Relaxed structures: Hf2Ti3CN4

The amount of Zr in Hf2Ti3CN4 was varied, by putting it in place of one Hf atom in cells of 30 and 20 atoms. In each cell the atoms and the lattice relaxed.

Zr substituting for Hf in Hf2Ti3CN4 (R-3m), 16.7% Zr, relaxed in r2SCAN (VASP):
30
Lattice="4.6718 -2.6972 -0.0003 4.6707 2.6954 -0.0002 -1.5579 0.8994 12.5924" pbc="T T T"
Ti 0.001 -0.001 0.007
Ti 3.114 0 0.004
Ti 6.228 -0.002 0.003
N 3.113 -1.797 1.2
N 1.557 0.897 1.2
N 4.672 0.899 1.2
Ti 1.558 -0.9 2.372
Ti 4.671 -0.897 2.371
Ti 3.112 1.796 2.372
N 0 0 3.599
N 3.113 -0.001 3.598
N 6.228 0 3.598
Hf 3.115 -1.799 4.954
Hf 1.555 0.898 4.955
Hf 4.67 0.9 4.954
C 1.567 -0.905 6.282
C 4.671 -0.888 6.282
C 3.104 1.791 6.282
Zr 0 0 7.643
Hf 3.114 -0.001 7.629
Hf 6.228 -0.001 7.629
N 3.09 -1.784 9.006
N 1.581 0.913 9.007
N 4.671 0.87 9.007
Ti 1.565 -0.904 10.218
Ti 4.669 -0.891 10.216
Ti 3.105 1.794 10.216
N -0.001 0 11.391
N 3.114 0 11.399
N 6.228 -0.001 11.399

Zr substituting for Hf in Hf2Ti3CN4 (R-3m), 16.7% Zr, relaxed in PBEsol (VASP):
30
Lattice="4.6393 -2.6785 -0.0006 4.638 2.6763 -0.0003 -1.5476 0.8935 12.5047" pbc="T T T"
Ti 0.001 -0.001 0.005
Ti 3.092 -0.001 0.003
Ti 6.185 -0.001 0.003
N 3.092 -1.785 1.186
N 1.546 0.891 1.187
N 4.639 0.892 1.186
Ti 4.639 -0.892 2.35
Ti 1.547 -0.893 2.351
Ti 3.091 1.784 2.35
N 0 0 3.56
N 3.092 -0.001 3.559
N 6.184 -0.001 3.559
Hf 3.093 -1.786 4.91
Hf 1.544 0.892 4.911
Hf 4.638 0.893 4.911
C 1.554 -0.897 6.24
C 4.638 -0.884 6.24
C 3.083 1.78 6.24
Zr 0 0 7.596
Hf 3.092 -0.001 7.586
Hf 6.185 -0.001 7.586
N 3.072 -1.774 8.956
N 1.566 0.904 8.956
N 4.638 0.868 8.956
Ti 1.549 -0.895 10.151
Ti 4.637 -0.889 10.15
Ti 3.087 1.783 10.151
N -0.001 0.001 11.318
N 3.091 0 11.323
N 6.184 -0.001 11.322

Zr substituting for Hf in Hf2Ti3CN4 (R-3m), 25% Zr, relaxed in r2SCAN (VASP):
20
Lattice="-3.116 0 0 1.558 -2.6985 0 0 1.799 25.1898" pbc="T T T"
N 0 -1.799 1.181
Ti -1.558 -0.9 2.345
N 0 0 3.573
Hf 0 -1.799 4.937
C -1.558 -0.9 6.248
Zr 0 0 7.636
N 0 -1.799 9.056
Ti -1.558 -0.9 10.233
N 0 0 11.422
Ti -1.558 0.9 12.627
N -1.558 -0.9 13.817
Ti 0 0 14.984
N -1.558 0.9 16.212
Hf -1.558 -0.9 17.563
C 0 0 18.896
Hf -1.558 0.9 20.23
N -1.558 -0.9 21.582
Ti 0 0 22.806
N -1.558 0.9 23.973
Ti -1.558 -0.9 25.173

Zr substituting for Hf in Hf2Ti3CN4 (R-3m), 25% Zr, relaxed in PBEsol (VASP):
20
Lattice="-3.0943 0 0 1.5472 -2.6797 0 0 1.7865 25.0064" pbc="T T T"
N 0 -1.786 1.169
Ti -1.547 -0.893 2.326
N 0 0 3.537
Hf 0 -1.786 4.894
C -1.547 -0.893 6.21
Zr 0 0 7.59
N 0 -1.786 8.996
Ti -1.547 -0.893 10.163
N 0 0 11.34
Ti -1.547 0.893 12.531
N -1.547 -0.893 13.709
Ti 0 0 14.868
N -1.547 0.893 16.077
Hf -1.547 -0.893 17.425
C 0 0 18.758
Hf -1.547 0.893 20.092
N -1.547 -0.893 21.44
Ti 0 0 22.646
N -1.547 0.893 23.806
Ti -1.547 -0.893 24.993
